Relaxed structures: HgN6

Biaxial strain was applied to HgN6 in the (100) plane. Positive strain is tensile. The atoms and the rest of the lattice relaxed, so that the only stress is the imposed one.

HgN6 (P21/c), relaxed in rev-vdW-DF2 (Quantum ESPRESSO):
{"group": "P2_1/c", "cell": {"a": 3.85, "b": 16.471, "c": 7.903, "beta": 110.84}, "sites": [["Hg", "4e", 0.0441, 0.5709, 0.3116], ["N", "4e", 0.1924, 0.7289, 0.6046], ["N", "4e", 0.275, 0.5301, 0.6686], ["N", "4e", 0.294, 0.7137, 0.1918], ["N", "4e", 0.3651, 0.1076, 0.5748], ["N", "4e", 0.4274, 0.6545, 0.2877], ["N", "4e", 0.4527, 0.5681, 0.8052]]}

HgN6 (P21/c), -1.5% biaxial strain in the (100) plane, relaxed in rev-vdW-DF2 (Quantum ESPRESSO):
{"group": "P2_1/c", "cell": {"a": 3.873, "b": 16.248, "c": 7.825, "beta": 109.9}, "sites": [["Hg", "4e", 0.0374, 0.571, 0.3069], ["N", "4e", 0.1773, 0.7277, 0.5919], ["N", "4e", 0.2759, 0.5307, 0.666], ["N", "4e", 0.2818, 0.7145, 0.1799], ["N", "4e", 0.3562, 0.1098, 0.5821], ["N", "4e", 0.4161, 0.6548, 0.2761], ["N", "4e", 0.4576, 0.5695, 0.8006]]}

HgN6 (P21/c), -0.75% biaxial strain in the (100) plane, relaxed in rev-vdW-DF2 (Quantum ESPRESSO):
{"group": "P2_1/c", "cell": {"a": 3.852, "b": 16.372, "c": 7.886, "beta": 109.84}, "sites": [["Hg", "4e", 0.0289, 0.5736, 0.3111], ["N", "4e", 0.1528, 0.7234, 0.6052], ["N", "4e", 0.2623, 0.7186, 0.1893], ["N", "4e", 0.2926, 0.5269, 0.6666], ["N", "4e", 0.3634, 0.106, 0.5787], ["N", "4e", 0.4025, 0.6588, 0.2816], ["N", "4e", 0.4617, 0.5657, 0.8023]]}

HgN6 (P21/c), +0.75% biaxial strain in the (100) plane, relaxed in rev-vdW-DF2 (Quantum ESPRESSO):
{"group": "P2_1/c", "cell": {"a": 3.84, "b": 16.619, "c": 8.001, "beta": 111.81}, "sites": [["Hg", "4e", 0.0444, 0.5716, 0.3158], ["N", "4e", 0.198, 0.7292, 0.6142], ["N", "4e", 0.28, 0.5288, 0.6704], ["N", "4e", 0.2979, 0.7137, 0.2008], ["N", "4e", 0.3706, 0.1054, 0.57], ["N", "4e", 0.4311, 0.6548, 0.2967], ["N", "4e", 0.4523, 0.5664, 0.8081]]}

HgN6 (P21/c), +1.5% biaxial strain in the (100) plane, relaxed in rev-vdW-DF2 (Quantum ESPRESSO):
{"group": "P2_1/c", "cell": {"a": 3.832, "b": 16.743, "c": 8.059, "beta": 112.61}, "sites": [["Hg", "4e", 0.0498, 0.5712, 0.3184], ["N", "4e", 0.2113, 0.7307, 0.6206], ["N", "4e", 0.2776, 0.5289, 0.672], ["N", "4e", 0.3086, 0.7125, 0.2073], ["N", "4e", 0.3762, 0.1045, 0.5662], ["N", "4e", 0.4406, 0.654, 0.3037], ["N", "4e", 0.4484, 0.566, 0.8106]]}

HgN6 (P21/c), +1.5% biaxial strain in the (100) plane, other dimensions held, relaxed in rev-vdW-DF2 (Quantum ESPRESSO):
{"group": "P2_1/c", "cell": {"a": 3.858, "b": 16.743, "c": 8.061, "beta": 112.03}, "sites": [["Hg", "4e", 0.0392, 0.5725, 0.318], ["N", "4e", 0.1917, 0.7283, 0.6229], ["N", "4e", 0.2879, 0.5268, 0.671], ["N", "4e", 0.2905, 0.7146, 0.2073], ["N", "4e", 0.3739, 0.1025, 0.5686], ["N", "4e", 0.4237, 0.6557, 0.301], ["N", "4e", 0.4545, 0.5639, 0.809]]}
